Relaxed structures from a DFT study of C on O's site in La2O3 (P-3m1)

They can include metastable forms and reference structures, such as a clean host or a free molecule. Learned potentials proposed many of the starting structures, and made any amorphous part.

A periodic cell (CLa24O35, charge +4), relaxed in HSE06:
60
Lattice="7.8705 0 -6.1266 -3.9353 6.8161 -6.1266 3.9353 6.8161 6.1266" pbc="T T T"
C 3.91 6.825 -11.796
O 3.965 9.07 -8.537
O 1.929 5.774 -8.412
O 5.888 5.766 -8.417
La 3.877 4.635 -7.685
La 2.055 7.962 -7.477
La 5.843 7.946 -7.412
O 0.172 6.928 -6.08
O 3.917 6.88 -6.129
O 7.727 6.943 -6.144
O 2.066 3.496 -6.037
O 1.923 10.041 -6.046
O 5.77 10.134 -6.029
O 5.976 3.546 -5.912
O -2.839 7.433 -5.416
O 6.791 0.665 -5.269
La 3.863 2.432 -4.745
La 7.942 2.769 -4.713
La 5.74 12.166 -4.654
La -1.93 5.304 -4.639
La 0.121 9.116 -4.647
La 1.945 5.686 -4.53
La 5.86 5.737 -4.51
La 7.829 8.999 -4.512
La 3.873 9.036 -4.438
O 0.036 4.448 -3.9
O 3.903 4.589 -3.9
O 7.929 4.837 -3.854
O 7.825 11.27 -3.929
O 1.954 7.927 -3.808
O 5.853 7.96 -3.806
O 3.82 11.281 -3.819
O 4.175 2.227 -2.38
O -0.203 8.997 -2.292
O 5.876 5.655 -2.054
O 0.047 2.221 -1.983
O 1.946 5.651 -2.045
O 9.943 5.688 -2.03
O 3.893 9.093 -1.979
O 7.848 9.118 -2.02
O 1.953 12.565 -2.004
La 2.179 1.202 -1.586
La 3.953 4.521 -1.506
La -0.047 4.603 -1.528
La 7.889 4.576 -1.497
La 9.764 7.973 -1.521
La 0.028 11.244 -1.547
La 3.95 11.388 -1.463
La 1.871 7.938 -1.441
La 5.852 7.937 -1.419
O 7.865 6.675 0.1
O 1.875 10.185 0.084
O 2.073 3.416 0.206
O 3.948 6.802 0.155
La 2.134 5.732 1.578
La 5.926 5.726 1.557
La 3.961 9.003 1.579
O 4.03 4.53 2.233
O 1.969 7.969 2.239
O 5.967 8.005 2.156

A periodic cell (CLa24O35, charge +3, net moment 1 μB), relaxed in DD-RSH-CAM:
60
Lattice="7.8705 0 -6.1266 -3.9353 6.8161 -6.1266 3.9353 6.8161 6.1266" pbc="T T T"
O 1.932 5.614 -8.263
O 5.876 5.668 -8.347
O 3.831 9.082 -8.34
La 3.922 4.578 -7.698
La 1.915 7.898 -7.678
La 5.746 7.912 -7.689
O 5.798 10.191 -6.316
O 6.033 3.419 -6.201
O 3.927 6.832 -6.23
O 0.044 6.973 -6.211
La 3.901 2.219 -4.651
La 2.007 5.714 -4.704
La 5.99 5.664 -4.681
La 7.829 2.335 -4.567
La -1.96 5.686 -4.624
La 7.933 8.992 -4.577
La -0.028 9.058 -4.606
La 3.935 9.092 -4.608
La 5.758 12.43 -4.555
O 3.96 4.514 -4.152
O 5.866 1.07 -4.068
O 0.001 4.546 -4.141
O 5.934 7.954 -4.061
O 7.829 11.318 -4.07
O -2.038 7.965 -4.04
O 1.994 7.989 -4.048
O 8.071 4.618 -3.824
O 3.732 11.394 -3.756
O 4.004 2.329 -2.298
O 0.047 2.408 -2.27
O 2.008 5.675 -2.323
O 5.903 5.671 -2.328
O -0.052 8.834 -2.237
O 3.974 9.035 -2.218
O 7.866 9.12 -2.189
La 3.974 4.569 -1.696
La 0.02 4.642 -1.645
La 1.999 7.909 -1.612
La 5.933 7.913 -1.596
La 2.052 1.42 -1.482
La 7.747 4.499 -1.474
La 9.89 8.258 -1.507
La -0.067 10.943 -1.394
La 4.024 11.201 -1.396
O 1.104 12.973 -0.795
O 10.656 6.188 -0.669
O 1.893 10.059 -0.198
O 2.085 3.483 -0.095
O 5.947 3.591 -0.088
O 5.791 10.128 -0.102
O 0.136 6.663 0.019
O 3.956 6.71 -0.016
O 7.633 6.665 -0.033
La 2.023 5.652 1.275
La 5.826 5.661 1.352
La 3.982 9.024 1.522
O 2.008 7.839 2.262
O 5.912 7.855 2.264
O 3.902 4.557 2.403
C 3.946 6.801 5.896

A periodic cell (CLa24O35, charge +5, atomic moments summing to 0.6 μB), relaxed in r2SCAN:
60
Lattice="7.8705 0 -6.1266 -3.9353 6.8161 -6.1266 3.9353 6.8161 6.1266" pbc="T T T"
O 1.949 5.627 -8.341
O 5.96 5.69 -8.343
O 3.898 9.133 -8.342
La 3.959 4.647 -7.702
La 2.045 7.882 -7.702
La 5.805 7.921 -7.704
O 5.906 3.439 -6.322
O 0.025 6.796 -6.323
O 3.937 6.818 -6.317
O 5.875 10.211 -6.323
La 1.956 5.626 -4.713
La 5.957 5.696 -4.713
La 0.002 9.121 -4.651
La 3.896 9.126 -4.712
La 7.899 9.071 -4.651
La 3.905 2.256 -4.65
La 7.867 2.387 -4.604
La -1.865 5.625 -4.602
La 5.804 12.436 -4.601
O 5.93 1.094 -4.151
O 3.949 4.543 -4.17
O -2.018 7.949 -4.153
O 1.962 7.941 -4.171
O 5.898 7.964 -4.169
O 7.895 11.406 -4.15
O 0 4.304 -3.869
O 8.076 4.661 -3.869
O 3.727 11.481 -3.867
O 4.152 2.361 -2.313
O 1.983 5.655 -2.339
O 5.918 5.706 -2.337
O -0.03 8.857 -2.314
O 3.908 9.09 -2.338
O 7.687 9.233 -2.314
La 3.985 4.597 -1.688
La 1.99 7.884 -1.689
La 5.835 7.969 -1.686
La 7.775 4.538 -1.51
La 0.043 4.628 -1.511
La 3.99 11.281 -1.509
La 2.349 1.33 -1.433
La 9.479 8.185 -1.432
La -0.021 10.932 -1.434
O 0.016 1.321 -0.783
O 10.653 6.168 -0.785
O 1.138 12.956 -0.785
O 2.115 3.506 -0.167
O 7.713 6.895 -0.163
O 1.98 10.045 -0.164
O 5.955 3.638 -0.082
O 0.175 6.653 -0.083
O 5.678 10.155 -0.081
O 3.935 6.818 -0.047
La 2.042 5.726 1.31
La 5.823 5.721 1.311
La 3.939 8.998 1.311
O 3.947 4.601 2.349
O 2.011 7.911 2.35
O 5.846 7.933 2.351
C 3.936 6.814 5.66
